BaVGe2O7 (Cmcm)

The starting structure is that of BaVSi2O7 (Ama2), with Si replaced by Ge.

VASP relaxed the atoms and the lattice in PBE+U, with PBE PAW potentials (O, V_pv, Ge_d, Ba_sv_GW), a 520 eV cutoff, Gaussian smearing of 0.05 eV, U = 3.25 eV on V d and 3×4×4 k-points along the computed cell's own vectors. r2SCAN was run once at that geometry, with no U, from the same starting spins. The spins are collinear and spin–orbit coupling is left out, so no moment has an orbital part. An atom's moment is the part within a sphere round it, so the atoms' moments needn't add up to the cell's. In a test, such moments on V to Ni lay typically 0.2 to 0.4 μB from measured ordered moments. In a test, a search of spin orders like the one below ended with antiparallel spins for three in four known antiferromagnets, and with parallel ones for seven in eight ferromagnets.

Computing times, on virtual CPUs of a shared Intel Xeon server
Method | k-points | Work | Runs | Total CPU time
PBE+U (VASP) | 3×4×4 | 1 cell of 22 atoms, relaxed | 4 | 1.9 h
r2SCAN (VASP) | 3×4×4 | 1 cell of 22 atoms, fixed geometry | 1 | 68 min
A total includes any relaxation, mostly from another method's geometry, and further runs for band edges, spin states, other properties or references, whose cells and meshes can differ.

The PBE+U formation energy is against the pure elements, each relaxed by the same method but with no U on V. It includes the fitted corrections of Wang et al. (2021) that the Materials Project uses: −0.687 eV for each O and −1.700 eV for each V. In a test on known compounds, such values lay typically 0.05 eV per atom from measured enthalpies, and over 0.18 in one case of ten. It doesn't show whether the crystal is stable against other compounds.

The crystal is orthorhombic, Cmcm (No. 63), with a = 5.577 Å, b = 16.084 Å, c = 7.410 Å. These and the sites are of the conventional cell, and the computed one has 22 atoms.

Element | Site | Position | Spin moment in PBE+U (μB) | Spin moment in r2SCAN (μB)
O | 16h | 0.2387, 0.1537, 0.0658 | 0.00 | 0.00
O | 4b | 0, 1/2, 0 | 0.00 | 0.00
O | 4c | 0, 0.0089, 1/4 | −0.12 | −0.14
O | 4c | 0, 0.3570, 1/4 | 0.00 | 0.00
V | 4c | 0, 0.1107, 1/4 | 1.07 | 1.06
Ge | 8f | 0, 0.3929, 0.0189 | 0.00 | 0.00
Ba | 4c | 0, 0.2076, 3/4 | 0.00 | 0.00

Property | Method and value
Net spin moment of the 22-atom cell | PBE+U gives 2.00 μB, r2SCAN gives 2.00 μB
Formation energy | PBE+U gives −2.482 eV/atom
Volume | PBE+U gives 15.11 Å³ per atom

In PBE+U the state given has parallel spins, and a gap at the computed k-points. Its spins started with sizes of 3 μB on V. The crystal was first relaxed from a start with parallel spins, and one other pattern of signs was then tried at that geometry. The first state is the one given. The other had antiparallel spins that cancel, and lay within 1 meV per atom of V of it, above or below. So small a difference leaves the true order open. The relaxation kept the symmetry of the atoms and their starting spins. Any distortions of under 0.02 Å were then averaged out. The crystal started in the space group Ama2 and ended in Cmcm.